Relaxed structures: SnAl2GeP4

The Ge and Sn atoms of SnAl2GeP4 were arranged in different patterns on the sites that they share. All patterns used one cell of 16 atoms with 4 of these sites, and the atoms and the lattice relaxed.

SnAl2GeP4 (Amm2), Amm2 order with 100% unlike pairs, unstable to distortion according to a learned potential, relaxed in PBEsol (VASP):
{"group": "Amm2", "cell": {"a": 7.759, "b": 9.131, "c": 9.316}, "sites": [["Al", "8f", 0.2636, 0.2302, 0.9948], ["Ge", "2b", 0.5, 0, 0.2677], ["Ge", "2b", 0.5, 0, 0.7031], ["P", "4c", 0.2644, 0, 0.4307], ["P", "4c", 0.2646, 0, 0.8695], ["P", "4d", 0, 0.2298, 0.1231], ["P", "4e", 0.5, 0.2324, 0.1558], ["Sn", "2a", 0, 0, 0.268], ["Sn", "2a", 0, 0, 0.7024]]}

SnAl2GeP4 (Amm2), Amm2 order with 0% unlike pairs, unstable to distortion according to a learned potential, relaxed in r2SCAN (VASP):
{"group": "Amm2", "cell": {"a": 3.883, "b": 9.083, "c": 9.594}, "sites": [["Al", "4e", 0.5, 0.2277, 0.0002], ["Ge", "2a", 0, 0, 0.2666], ["P", "2b", 0.5, 0, 0.4161], ["P", "2b", 0.5, 0, 0.8737], ["P", "4d", 0, 0.2199, 0.1409], ["Sn", "2a", 0, 0, 0.7005]]}

SnAl2GeP4 (Amm2), Amm2 order with 0% unlike pairs, unstable to distortion according to a learned potential, relaxed in PBEsol (VASP):
{"group": "Amm2", "cell": {"a": 3.873, "b": 9.148, "c": 9.338}, "sites": [["Al", "4e", 0.5, 0.2283, 0.0035], ["Ge", "2a", 0, 0, 0.7306], ["P", "2b", 0.5, 0, 0.1275], ["P", "2b", 0.5, 0, 0.5768], ["P", "4d", 0, 0.2209, 0.8572], ["Sn", "2a", 0, 0, 0.3044]]}
